Relaxed structures: La4SbN2

The amount of Pr in La4SbN2 was varied, by putting it in place of one La atom (4-fold site) in cells of 28 and 14 atoms. In each cell the atoms and the lattice relaxed.

La4SbN2 (Cmcm), relaxed in r2SCAN:
{"group": "Cmcm", "cell": {"a": 4.079, "b": 12.802, "c": 13.111}, "sites": [["La", "4a", 0, 0, 0], ["La", "4c", 0, 0.4136, 0.75], ["La", "8f", 0, 0.265, 0.102], ["N", "8f", 0, 0.3599, 0.5581], ["Sb", "4c", 0, 0.1038, 0.75]]}

La4SbN2 (Cmcm), relaxed in HSE06:
{"group": "Cmcm", "cell": {"a": 4.061, "b": 12.78, "c": 13.084}, "sites": [["La", "4a", 0, 0, 0], ["La", "4c", 0, 0.415, 0.75], ["La", "8f", 0, 0.2654, 0.102], ["N", "8f", 0, 0.3584, 0.559], ["Sb", "4c", 0, 0.1043, 0.75]]}

Pr substituting for La (4-fold site) in La4SbN2 (Cmcm), 12.5% Pr, spin-polarized, relaxed in PBEsol:
14
Lattice="3.9762 0 0 1.9881 6.2823 0.0092 0 0.0192 12.9616" pbc="T T T"
Pr 0 0 0
N 3.976 4.631 0.73
La 1.988 2.977 1.31
Sb 3.976 1.312 3.212
La 3.976 5.194 3.221
La 1.988 2.977 5.146
N 3.976 4.537 5.721
La 0 0.01 6.481
N 1.988 1.765 7.25
La 3.976 3.325 7.825
La 1.988 1.108 9.75
Sb 1.988 4.99 9.758
La 3.976 3.324 11.66
N 1.988 1.671 12.24
